Relaxed structures: GaAl2BN4

In GaAl2BN4, every N atom was replaced by P, As or Sb. Each began in the structure of GaAl2BN4, and the atoms and the lattice relaxed within its symmetry.

GaAl2BN4 (Imm2), unstable to distortion according to a learned potential, relaxed in PBEsol (VASP):
{"group": "Imm2", "cell": {"a": 2.958, "b": 10.141, "c": 5.228}, "sites": [["Al", "4d", 0, 0.2859, 0.0294], ["B", "2a", 0, 0, 0.6382], ["Ga", "2b", 0, 0.5, 0.6428], ["N", "2a", 0, 0, 0.3715], ["N", "2b", 0, 0.5, 0.2664], ["N", "4d", 0, 0.2838, 0.6778]]}

GaAl2BP4 (Imm2), unstable to distortion according to a learned potential, relaxed in r2SCAN (VASP):
{"group": "Imm2", "cell": {"a": 3.808, "b": 12.428, "c": 6.221}, "sites": [["Al", "4d", 0, 0.2971, 0.0895], ["B", "2a", 0, 0, 0.5912], ["Ga", "2b", 0, 0.5, 0.6057], ["P", "2a", 0, 0, 0.3033], ["P", "2b", 0, 0.5, 0.2273], ["P", "4d", 0, 0.2885, 0.7134]]}

GaAl2BP4 (Imm2), unstable to distortion according to a learned potential, relaxed in PBEsol (VASP):
{"group": "Imm2", "cell": {"a": 3.8, "b": 12.191, "c": 6.218}, "sites": [["Al", "4d", 0, 0.3002, 0.0868], ["B", "2a", 0, 0, 0.5972], ["Ga", "2b", 0, 0.5, 0.6072], ["P", "2a", 0, 0, 0.3076], ["P", "2b", 0, 0.5, 0.2301], ["P", "4d", 0, 0.2907, 0.7088]]}

GaAl2BAs4 (Imm2), unstable to distortion according to a learned potential, relaxed in PBEsol (VASP):
{"group": "Imm2", "cell": {"a": 4.036, "b": 12.5, "c": 6.457}, "sites": [["Al", "4d", 0, 0.3016, 0.9123], ["As", "2a", 0, 0, 0.696], ["As", "2b", 0, 0.5, 0.7703], ["As", "4d", 0, 0.2896, 0.2927], ["B", "2a", 0, 0, 0.3983], ["Ga", "2b", 0, 0.5, 0.3919]]}

GaAl2BSb4 (Imm2), unstable to distortion according to a learned potential, relaxed in PBEsol (VASP):
{"group": "Imm2", "cell": {"a": 4.427, "b": 13.339, "c": 6.99}, "sites": [["Al", "4d", 0, 0.3038, 0.0878], ["B", "2a", 0, 0, 0.6113], ["Ga", "2b", 0, 0.5, 0.6046], ["Sb", "2a", 0, 0, 0.3019], ["Sb", "2b", 0, 0.5, 0.2279], ["Sb", "4d", 0, 0.2893, 0.706]]}
